Relaxed structures: SrCa2F6

Films of SrCa2F6 with (10-10) faces were cut to different thicknesses. Each has the bulk's composition, and bare surfaces. Indices refer to the conventional cell of the ordered crystal (P-3m1). On the cubic axes of the simpler crystal in which Ca and Sr aren't told apart, (10-10) is of the type {211}. The in-plane lattice was held at the bulk's, and all atoms relaxed.

The (10-10) surface of SrCa2F6 (P-3m1), 6.8 Å film, relaxed in PBEsol:
18
Lattice="9.5657 0 0 0 3.9208 0 0 0 18.6592" pbc="T T F"
F 4.435 0 6.502
F 8.65 0 6.457
Ca 6.457 0 6.999
F 2.361 1.96 7.493
Sr 0.03 1.96 7.587
F 7.068 1.96 7.685
Ca 3.262 0 8.365
F 0.878 0 8.784
F 5.639 0 9.037
F 3.926 1.96 9.622
F 8.688 1.96 9.876
Ca 6.304 1.96 10.294
F 2.498 0 10.974
Sr 9.536 0 11.072
F 7.205 0 11.166
Ca 3.109 1.96 11.66
F 0.916 1.96 12.202
F 5.131 1.96 12.157

The (10-10) surface of SrCa2F6 (P-3m1), 10.2 Å film, relaxed in PBEsol:
27
Lattice="9.5657 0 0 0 3.9208 0 0 0 22.0547" pbc="T T F"
F 8.589 0 6.355
F 4.338 0 6.602
Ca 6.395 0 6.917
Sr 0.009 1.96 7.517
F 7.029 1.96 7.613
F 2.36 1.96 7.704
Ca 3.217 0 8.555
F 0.752 0 8.679
F 5.724 0 9.003
F 4.065 1.96 9.808
F 8.638 1.96 9.845
Ca 6.331 1.96 10.136
F 2.45 0 10.823
Sr 0 0 11.027
F 7.115 0 11.232
Ca 3.234 1.96 11.918
F 0.928 1.96 12.21
F 5.501 1.96 12.246
F 3.842 0 13.052
F 8.814 0 13.376
Ca 6.348 0 13.5
F 2.536 1.96 14.442
F 7.206 1.96 14.351
Sr 9.557 1.96 14.538
Ca 3.171 0 15.138
F 5.228 0 15.452
F 0.977 0 15.7

The (10-10) surface of SrCa2F6 (P-3m1), 13.6 Å film, relaxed in PBEsol:
36
Lattice="9.5657 0 0 0 3.9208 0 0 0 25.4502" pbc="T T F"
F 8.602 0 6.359
F 4.324 0 6.614
Ca 6.386 0 6.89
Sr 0.031 1.96 7.507
F 7.02 1.96 7.578
F 2.381 1.96 7.743
Ca 3.236 0 8.605
F 0.789 0 8.682
F 5.702 0 8.973
F 8.622 1.96 9.789
F 4.059 1.96 9.872
Ca 6.319 1.96 10.093
F 2.486 0 10.94
Sr 0.003 0 10.985
F 7.108 0 11.172
Ca 3.229 1.96 12.048
F 0.863 1.96 12.112
F 5.568 1.96 12.243
F 3.998 0 13.207
F 8.703 0 13.338
Ca 6.337 0 13.403
F 2.458 1.96 14.278
F 7.08 1.96 14.511
Sr 9.563 1.96 14.466
Ca 3.247 0 15.357
F 5.507 0 15.578
F 0.943 0 15.661
F 3.863 1.96 16.477
Ca 6.33 1.96 16.845
F 8.777 1.96 16.768
F 7.185 0 17.707
F 2.546 0 17.873
Sr 9.535 0 17.943
Ca 3.18 1.96 18.561
F 5.242 1.96 18.836
F 0.964 1.96 19.091
